Relaxed structures: Sc2ZrAlC

In Sc2ZrAlC, one C atom in 6 was replaced by B or P. All runs used one cell of 30 atoms, in which the atoms and the lattice relaxed.

Sc2ZrAlC (started in P4/mmm), relaxed in HSE06:
{"group": "P2/m", "cell": {"a": 4.464, "b": 4.464, "c": 4.539, "beta": 90.01}, "sites": [["Al", "1e", 0.5, 0.5, 0], ["C", "1c", 0, 0, 0.5], ["Sc", "1f", 0, 0.5, 0.5], ["Sc", "1g", 0.5, 0, 0.5], ["Zr", "1a", 0, 0, 0]]}

Sc2ZrAlC (started in P4/mmm), relaxed in HSE03:
{"group": "P2/m", "cell": {"a": 4.466, "b": 4.467, "c": 4.541, "beta": 90.01}, "sites": [["Al", "1e", 0.5, 0.5, 0], ["C", "1c", 0, 0, 0.5], ["Sc", "1f", 0, 0.5, 0.5], ["Sc", "1g", 0.5, 0, 0.5], ["Zr", "1a", 0, 0, 0]]}

B substituting for C in Sc2ZrAlC (P4/mmm), 1 in 6, relaxed in r2SCAN:
{"group": "C2/m", "cell": {"a": 12.815, "b": 8.982, "c": 10.187, "beta": 109.33}, "sites": [["Al", "4f", 0.25, 0.25, 0.5], ["Al", "8j", 0.0833, 0.2496, 0.8331], ["B", "2c", 0, 0, 0.5], ["C", "2d", 0, 0.5, 0.5], ["C", "4i", 0.1652, 0.5, 0.1657], ["C", "4i", 0.1675, 0, 0.1647], ["Sc", "2a", 0, 0, 0], ["Sc", "2b", 0, 0.5, 0], ["Sc", "4h", 0, 0.2532, 0.5], ["Sc", "4i", 0.1666, 0.5, 0.6672], ["Sc", "4i", 0.1693, 0, 0.6691], ["Sc", "8j", 0.1664, 0.25, 0.1659], ["Zr", "4i", 0.0829, 0.5, 0.3329], ["Zr", "4i", 0.0844, 0, 0.331], ["Zr", "4i", 0.2494, 0.5, 0]]}

B substituting for C in Sc2ZrAlC (P4/mmm), 1 in 6, relaxed in PBEsol:
{"group": "C2/m", "cell": {"a": 12.715, "b": 8.907, "c": 10.111, "beta": 109.38}, "sites": [["Al", "4f", 0.25, 0.25, 0.5], ["Al", "8j", 0.0833, 0.2495, 0.8331], ["B", "2c", 0, 0, 0.5], ["C", "2d", 0, 0.5, 0.5], ["C", "4i", 0.1652, 0.5, 0.1656], ["C", "4i", 0.1675, 0, 0.1648], ["Sc", "2a", 0, 0, 0], ["Sc", "2b", 0, 0.5, 0], ["Sc", "4h", 0, 0.2534, 0.5], ["Sc", "4i", 0.1666, 0.5, 0.6672], ["Sc", "4i", 0.1694, 0, 0.6693], ["Sc", "8j", 0.1664, 0.25, 0.1659], ["Zr", "4i", 0.0829, 0.5, 0.3329], ["Zr", "4i", 0.0846, 0, 0.3307], ["Zr", "4i", 0.2494, 0.5, 0.0001]]}

B substituting for C in Sc2ZrAlC (P4/mmm), 1 in 6, relaxed in HSE06:
{"group": "C2/m", "cell": {"a": 12.789, "b": 8.965, "c": 10.166, "beta": 109.31}, "sites": [["Al", "4f", 0.25, 0.25, 0.5], ["Al", "8j", 0.0833, 0.2496, 0.8332], ["B", "2c", 0, 0, 0.5], ["C", "2d", 0, 0.5, 0.5], ["C", "4i", 0.1652, 0.5, 0.1657], ["C", "4i", 0.1675, 0, 0.1647], ["Sc", "2a", 0, 0, 0], ["Sc", "2b", 0, 0.5, 0], ["Sc", "4h", 0, 0.2532, 0.5], ["Sc", "4i", 0.1666, 0.5, 0.6672], ["Sc", "4i", 0.1693, 0, 0.669], ["Sc", "8j", 0.1665, 0.25, 0.1659], ["Zr", "4i", 0.0828, 0.5, 0.3328], ["Zr", "4i", 0.0844, 0, 0.331], ["Zr", "4i", 0.2493, 0.5, 0.0001]]}

B substituting for C in Sc2ZrAlC (P4/mmm), 1 in 6, relaxed in HSE03:
{"group": "C2/m", "cell": {"a": 12.796, "b": 8.97, "c": 10.171, "beta": 109.31}, "sites": [["Al", "4f", 0.25, 0.25, 0.5], ["Al", "8j", 0.0833, 0.2496, 0.8332], ["B", "2c", 0, 0, 0.5], ["C", "2d", 0, 0.5, 0.5], ["C", "4i", 0.1652, 0.5, 0.1657], ["C", "4i", 0.1675, 0, 0.1647], ["Sc", "2a", 0, 0, 0], ["Sc", "2b", 0, 0.5, 0], ["Sc", "4h", 0, 0.2532, 0.5], ["Sc", "4i", 0.1666, 0.5, 0.6672], ["Sc", "4i", 0.1693, 0, 0.669], ["Sc", "8j", 0.1665, 0.25, 0.1659], ["Zr", "4i", 0.0828, 0.5, 0.3329], ["Zr", "4i", 0.0844, 0, 0.331], ["Zr", "4i", 0.2493, 0.5, 0.0001]]}

P substituting for C in Sc2ZrAlC (P4/mmm), 1 in 6, relaxed in r2SCAN:
{"group": "C2/m", "cell": {"a": 12.915, "b": 9.061, "c": 10.262, "beta": 109.32}, "sites": [["Al", "4f", 0.25, 0.25, 0.5], ["Al", "8j", 0.083, 0.249, 0.8333], ["C", "2d", 0, 0.5, 0.5], ["C", "4i", 0.1623, 0.5, 0.1638], ["C", "4i", 0.1693, 0, 0.1616], ["P", "2c", 0, 0, 0.5], ["Sc", "2a", 0, 0, 0], ["Sc", "2b", 0, 0.5, 0], ["Sc", "4h", 0, 0.2639, 0.5], ["Sc", "4i", 0.166, 0.5, 0.6689], ["Sc", "4i", 0.1775, 0, 0.6772], ["Sc", "8j", 0.1659, 0.25, 0.1631], ["Zr", "4i", 0.0821, 0.5, 0.3317], ["Zr", "4i", 0.089, 0, 0.3228], ["Zr", "4i", 0.2479, 0.5, 0.9998]]}

P substituting for C in Sc2ZrAlC (P4/mmm), 1 in 6, relaxed in PBEsol:
{"group": "C2/m", "cell": {"a": 12.815, "b": 8.985, "c": 10.186, "beta": 109.38}, "sites": [["Al", "4f", 0.25, 0.25, 0.5], ["Al", "8j", 0.0829, 0.2488, 0.833], ["C", "2d", 0, 0.5, 0.5], ["C", "4i", 0.1621, 0.5, 0.1637], ["C", "4i", 0.1693, 0, 0.1614], ["P", "2c", 0, 0, 0.5], ["Sc", "2a", 0, 0, 0], ["Sc", "2b", 0, 0.5, 0], ["Sc", "4h", 0, 0.2639, 0.5], ["Sc", "4i", 0.1659, 0.5, 0.669], ["Sc", "4i", 0.1776, 0, 0.6773], ["Sc", "8j", 0.166, 0.25, 0.1631], ["Zr", "4i", 0.0821, 0.5, 0.3318], ["Zr", "4i", 0.0891, 0, 0.3227], ["Zr", "4i", 0.2478, 0.5, 0]]}

P substituting for C in Sc2ZrAlC (P4/mmm), 1 in 6, relaxed in HSE06:
{"group": "C2/m", "cell": {"a": 12.888, "b": 9.043, "c": 10.237, "beta": 109.3}, "sites": [["Al", "4f", 0.25, 0.25, 0.5], ["Al", "8j", 0.083, 0.249, 0.8331], ["C", "2d", 0, 0.5, 0.5], ["C", "4i", 0.1623, 0.5, 0.1638], ["C", "4i", 0.1693, 0, 0.1615], ["P", "2c", 0, 0, 0.5], ["Sc", "2a", 0, 0, 0], ["Sc", "2b", 0, 0.5, 0], ["Sc", "4h", 0, 0.2639, 0.5], ["Sc", "4i", 0.166, 0.5, 0.6688], ["Sc", "4i", 0.1775, 0, 0.6771], ["Sc", "8j", 0.1659, 0.25, 0.1631], ["Zr", "4i", 0.0821, 0.5, 0.3318], ["Zr", "4i", 0.0889, 0, 0.3231], ["Zr", "4i", 0.2479, 0.5, 0.9998]]}

P substituting for C in Sc2ZrAlC (P4/mmm), 1 in 6, relaxed in HSE03:
{"group": "C2/m", "cell": {"a": 12.895, "b": 9.048, "c": 10.243, "beta": 109.29}, "sites": [["Al", "4f", 0.25, 0.25, 0.5], ["Al", "8j", 0.083, 0.249, 0.8331], ["C", "2d", 0, 0.5, 0.5], ["C", "4i", 0.1623, 0.5, 0.1638], ["C", "4i", 0.1693, 0, 0.1615], ["P", "2c", 0, 0, 0.5], ["Sc", "2a", 0, 0, 0], ["Sc", "2b", 0, 0.5, 0], ["Sc", "4h", 0, 0.2639, 0.5], ["Sc", "4i", 0.166, 0.5, 0.6689], ["Sc", "4i", 0.1776, 0, 0.6772], ["Sc", "8j", 0.1659, 0.25, 0.1631], ["Zr", "4i", 0.0821, 0.5, 0.3318], ["Zr", "4i", 0.0889, 0, 0.323], ["Zr", "4i", 0.2479, 0.5, 0.9998]]}
